Ti2NbSi2 (P4/mbm)

The starting structure is a calculated one from the Alexandria database (agm003018961).

How was it computed?
Structure relaxed by r2SCAN in our DFT code. Relaxed separately: the hybrid HSE06 (our DFT code) and PBEsol (our DFT code).

Computing times, on virtual CPUs of a shared Intel Xeon server
Method | k-points | One run
r2SCAN (our DFT code) | 5×5×9 | 60 s on 1 CPU
r2SCAN (VASP) | 5×5×9 | not given
PBEsol (our DFT code) | 5×5×9 | 25 s on 1 CPU
r2SCAN+rVV10 (our DFT code) | 5×5×9 | 48 s on 1 CPU
HSE06 (our DFT code) | 5×5×9 | 87 s on 4 CPUs
One run is the wall time to compute the 10-atom cell from scratch, at fixed geometry with those k-points, plus any analysis of its bands, orbitals and charges, which differs between methods.

The resistivity is only the part that phonons cause in a perfect, ordered crystal, by the Boltzmann equation with harmonic phonons and no thermal expansion. In tests, half of 74 compounds measured 1.1 to 2 times r2SCAN's value, or 1.2 to 2.1 times PBEsol's, in part from their defects. A quarter measured more, carbides often several times as much, and a few about a third less than was computed. The mean over directions is the inverse of the mean conductivity, and is near a polycrystal's value. HSE06 tends to make a metal's bands too wide and its moments too large, so a GGA is often nearer to measurement.

What does the calculation predict?
Property | Method and value
Formation energy (eV/atom) | r2SCAN gives −0.806, HSE06 gives −0.855, PBEsol gives −0.830
Volume per atom (Å³) | r2SCAN gives 15.34, HSE06 gives 15.17, PBEsol gives 15.03
Resistivity from phonons at 300 K (mean over directions), in μΩ cm | PBEsol gives 16.0
Bulk modulus (GPa) | PBEsol gives 170

It has no band gap in r2SCAN, and the states at the Fermi level are mainly Ti d and Nb d. It has none in HSE06 either.

What is known of its stability?
At 0 K, PBEsol finds no imaginary vibration in a supercell of 160 atoms.

Where are the atoms?
The crystal is tetragonal (P4/mbm). Its primitive cell in POSCAR format:
Ti2NbSi2
1.0
6.7004 0 0
0 6.7004 0
0 0 3.417
Si Ti Nb
4 4 2
Direct
0.3744 0.8744 0.5
0.6256 0.1256 0.5
0.1256 0.3744 0.5
0.8744 0.6256 0.5
0.173 0.673 0
0.827 0.327 0
0.327 0.173 0
0.673 0.827 0
0 0 0.5
0.5 0.5 0.5